Relaxed structures: AgCuSnTe3

A uniaxial stress strained AgCuSnTe3 along [100]. Positive strain is tensile. Indices refer to the conventional cell of the ordered crystal (P21/m). The atoms and the rest of the lattice relaxed, so that the only stress is the imposed one.

AgCuSnTe3 (P21/m), relaxed in r2SCAN (VASP):
{"group": "P2_1/m", "cell": {"a": 8.368, "b": 4.325, "c": 8.821, "beta": 92.54}, "sites": [["Ag", "2e", 0.1367, 0.25, 0.6678], ["Cu", "2e", 0.421, 0.75, 0.9923], ["Sn", "2e", 0.3619, 0.75, 0.3246], ["Te", "2e", 0.0988, 0.25, 0.3363], ["Te", "2e", 0.251, 0.25, 0.9915], ["Te", "2e", 0.3788, 0.75, 0.6647]]}

AgCuSnTe3 (P21/m), -1.6% uniaxial strain along [100], relaxed in r2SCAN (VASP):
{"group": "P2_1/m", "cell": {"a": 8.227, "b": 4.354, "c": 8.828, "beta": 92.07}, "sites": [["Ag", "2e", 0.1348, 0.25, 0.6684], ["Cu", "2e", 0.4197, 0.75, 0.9927], ["Sn", "2e", 0.3641, 0.75, 0.3242], ["Te", "2e", 0.0994, 0.25, 0.3352], ["Te", "2e", 0.248, 0.25, 0.9928], ["Te", "2e", 0.3758, 0.75, 0.6642]]}

AgCuSnTe3 (P21/m), -1.6% uniaxial strain along [100], relaxed in PBEsol (GPAW):
{"group": "P2_1/m", "cell": {"a": 8.058, "b": 4.317, "c": 8.631, "beta": 91.85}, "sites": [["Ag", "2e", 0.1347, 0.25, 0.6701], ["Cu", "2e", 0.4196, 0.75, 0.9881], ["Sn", "2e", 0.365, 0.75, 0.3137], ["Te", "2e", 0.0976, 0.25, 0.3389], ["Te", "2e", 0.2425, 0.25, 0.9915], ["Te", "2e", 0.3725, 0.75, 0.6658]]}

AgCuSnTe3 (P21/m), -0.8% uniaxial strain along [100], relaxed in r2SCAN (VASP):
{"group": "P2_1/m", "cell": {"a": 8.293, "b": 4.34, "c": 8.824, "beta": 92.22}, "sites": [["Ag", "2e", 0.1356, 0.25, 0.6683], ["Cu", "2e", 0.4202, 0.75, 0.9925], ["Sn", "2e", 0.3632, 0.75, 0.3244], ["Te", "2e", 0.0992, 0.25, 0.3356], ["Te", "2e", 0.2494, 0.25, 0.9925], ["Te", "2e", 0.3771, 0.75, 0.6646]]}

AgCuSnTe3 (P21/m), -0.8% uniaxial strain along [100], relaxed in PBEsol (GPAW):
{"group": "P2_1/m", "cell": {"a": 8.122, "b": 4.302, "c": 8.625, "beta": 91.9}, "sites": [["Ag", "2e", 0.1351, 0.25, 0.6701], ["Cu", "2e", 0.4201, 0.75, 0.9882], ["Sn", "2e", 0.3646, 0.75, 0.3143], ["Te", "2e", 0.0974, 0.25, 0.3387], ["Te", "2e", 0.2438, 0.25, 0.9916], ["Te", "2e", 0.3733, 0.75, 0.6663]]}

AgCuSnTe3 (P21/m), +0.8% uniaxial strain along [100], relaxed in r2SCAN (VASP):
{"group": "P2_1/m", "cell": {"a": 8.437, "b": 4.31, "c": 8.822, "beta": 93.08}, "sites": [["Ag", "2e", 0.1385, 0.25, 0.6672], ["Cu", "2e", 0.4217, 0.75, 0.9922], ["Sn", "2e", 0.3598, 0.75, 0.3246], ["Te", "2e", 0.0982, 0.25, 0.3379], ["Te", "2e", 0.2527, 0.25, 0.99], ["Te", "2e", 0.3815, 0.75, 0.6645]]}

AgCuSnTe3 (P21/m), +0.8% uniaxial strain along [100], relaxed in PBEsol (GPAW):
{"group": "P2_1/m", "cell": {"a": 8.262, "b": 4.271, "c": 8.612, "beta": 92.0}, "sites": [["Ag", "2e", 0.1361, 0.25, 0.6698], ["Cu", "2e", 0.421, 0.75, 0.9884], ["Sn", "2e", 0.3635, 0.75, 0.3152], ["Te", "2e", 0.0968, 0.25, 0.3386], ["Te", "2e", 0.2469, 0.25, 0.9917], ["Te", "2e", 0.3751, 0.75, 0.6671]]}

AgCuSnTe3 (P21/m), +1.6% uniaxial strain along [100], relaxed in r2SCAN (VASP):
{"group": "P2_1/m", "cell": {"a": 8.506, "b": 4.294, "c": 8.84, "beta": 94.05}, "sites": [["Ag", "2e", 0.1416, 0.25, 0.6665], ["Cu", "2e", 0.4224, 0.75, 0.9913], ["Sn", "2e", 0.3562, 0.75, 0.3245], ["Te", "2e", 0.0971, 0.25, 0.3404], ["Te", "2e", 0.2542, 0.25, 0.987], ["Te", "2e", 0.3859, 0.75, 0.664]]}

AgCuSnTe3 (P21/m), +1.6% uniaxial strain along [100], relaxed in PBEsol (GPAW):
{"group": "P2_1/m", "cell": {"a": 8.328, "b": 4.257, "c": 8.605, "beta": 92.06}, "sites": [["Ag", "2e", 0.1365, 0.25, 0.6697], ["Cu", "2e", 0.4214, 0.75, 0.9884], ["Sn", "2e", 0.363, 0.75, 0.3155], ["Te", "2e", 0.0966, 0.25, 0.3385], ["Te", "2e", 0.2483, 0.25, 0.9915], ["Te", "2e", 0.376, 0.75, 0.6673]]}

AgCuSnTe3 (P21/m), +1.6% uniaxial strain along [100], other dimensions held, relaxed in r2SCAN (VASP):
{"group": "P2_1/m", "cell": {"a": 8.504, "b": 4.324, "c": 8.822, "beta": 92.65}, "sites": [["Ag", "2e", 0.1381, 0.25, 0.6678], ["Cu", "2e", 0.4223, 0.75, 0.992], ["Sn", "2e", 0.3604, 0.75, 0.3257], ["Te", "2e", 0.0987, 0.25, 0.3377], ["Te", "2e", 0.2549, 0.25, 0.991], ["Te", "2e", 0.3814, 0.75, 0.6655]]}

AgCuSnTe3 (P21/m), +1.6% uniaxial strain along [100], other dimensions held, relaxed in PBEsol (GPAW):
{"group": "P2_1/m", "cell": {"a": 8.328, "b": 4.285, "c": 8.618, "beta": 91.98}, "sites": [["Ag", "2e", 0.1365, 0.25, 0.6697], ["Cu", "2e", 0.4216, 0.75, 0.9888], ["Sn", "2e", 0.3631, 0.75, 0.3162], ["Te", "2e", 0.0965, 0.25, 0.3385], ["Te", "2e", 0.2494, 0.25, 0.9916], ["Te", "2e", 0.3759, 0.75, 0.6677]]}
